Relaxed structures: TaSi2

The outermost plane of Ta on both faces of a (0001) film of TaSi2 was replaced by V, Mo or W. The film has 12 atoms in its cell. They relaxed, at the in-plane lattice that an earlier step gave it.

A (0001) film of TaSi2, about 9 Å thick, relaxed in PBE (GPAW):
12
Lattice="4.8073 0 0 -2.4037 4.1632 0 0 0 19.5951" pbc="T T F"
Si 0.003 1.449 6.402
Si 2.4 2.714 6.402
Ta 2.404 0 6.558
Si 3.657 0.646 8.678
Ta 1.202 2.082 8.719
Si -1.253 3.517 8.678
Si 1.151 0.646 10.917
Ta -1.202 2.082 10.876
Si 1.253 3.517 10.917
Ta 2.404 0 13.037
Si -0.003 1.449 13.193
Si 2.407 2.714 13.193

A (0001) film of TaSi2, about 9 Å thick, with Mo for the outermost Ta, relaxed in PBE (GPAW):
12
Lattice="4.8073 0 0 -2.4037 4.1632 0 0 0 19.7765" pbc="T T F"
Si -0.041 1.436 6.547
Si 2.445 2.728 6.547
Mo 2.404 0 6.765
Si 3.674 0.637 8.76
Ta 1.202 2.082 8.829
Si -1.27 3.526 8.76
Ta -1.202 2.082 10.948
Si 1.134 0.637 11.016
Si 1.27 3.526 11.016
Mo 2.404 0 13.012
Si 0.041 1.436 13.229
Si 2.363 2.728 13.229

A (0001) film of TaSi2, about 9 Å thick, with W for the outermost Ta, relaxed in PBE (GPAW):
12
Lattice="4.8073 0 0 -2.4037 4.1632 0 0 0 19.7765" pbc="T T F"
Si 0.025 1.459 6.491
Si 2.379 2.705 6.491
W 2.404 0 6.763
Si 3.679 0.643 8.76
Ta 1.202 2.082 8.826
Si -1.275 3.52 8.76
Si 1.128 0.643 11.017
Ta -1.202 2.082 10.95
Si 1.275 3.52 11.017
W 2.404 0 13.013
Si -0.025 1.459 13.285
Si 2.428 2.705 13.285
